Relaxed structures: TiSi2

The amount of Ga in TiSi2 was varied, by putting it in place of one Si atom (12-fold site) in cells of 30, 12 and 6 atoms. In each cell the atoms and the lattice relaxed.

Ga substituting for Si (12-fold site) in TiSi2 (Cmcm), 5% Ga, relaxed in PBEsol (VASP):
30
Lattice="1.7621 6.6814 3.565 -1.7621 6.6814 -3.565 -7.0484 0 3.565" pbc="T T T"
Si -1.763 3.363 -0.893
Si -3.503 5.886 -0.9
Ti -1.775 8.061 -0.892
Si -1.763 0.808 0.888
Si -3.524 3.334 0.891
Si -0.001 3.342 0.895
Ti -5.255 5.314 0.857
Ti -1.793 5.314 0.926
Si -7.049 7.468 0.899
Si -3.524 7.481 0.891
Si 0.001 7.468 0.883
Si -5.286 10.016 0.896
Si -1.763 10.016 0.887
Ti -3.524 12.001 0.891
Ti -0.027 11.996 0.854
Ti -7.048 1.378 2.674
Ti -3.525 1.369 2.675
Si -1.767 3.348 2.677
Si -5.285 3.363 2.676
Ga -7.048 5.786 2.674
Si -3.545 5.886 2.682
Si -0.01 5.886 2.668
Ti -5.274 8.061 2.674
Ti -1.761 8.05 2.672
Si -7.048 10.024 2.674
Si -3.52 10.029 2.67
Si -5.277 12.567 2.68
Ti -5.259 5.314 4.493
Si -3.524 7.489 4.46
Si -5.285 10.024 4.452

Ga substituting for Si (12-fold site) in TiSi2 (Cmcm), 12.5% Ga, relaxed in PBEsol (VASP):
12
Lattice="-3.535 0.0002 3.581 3.535 -0.0002 3.581 1.7672 6.6917 0" pbc="T T T"
Si 0 3.348 0.896
Ti 1.767 5.324 0.896
Ti -0.015 1.386 2.686
Si 1.768 3.366 2.686
Ga 3.535 5.809 2.686
Si 0 5.912 2.686
Si -1.768 0.791 4.489
Si 1.767 0.791 4.463
Si 0 3.348 4.476
Ti 1.767 5.324 4.475
Ti 0.015 1.386 6.267
Si 1.766 3.366 6.267

Ga substituting for Si (12-fold site) in TiSi2 (Cmcm), 25% Ga, relaxed in PBEsol (VASP):
6
Lattice="3.5493 0 0 0 0 3.615 1.7746 -6.7084 0" pbc="T T T"
Si 3.549 -5.923 0.904
Si 1.775 -3.353 0.904
Ti 3.549 -1.372 0.904
Ti 1.775 -5.305 2.711
Si 3.549 -3.315 2.711
Ga 1.775 -0.857 2.711
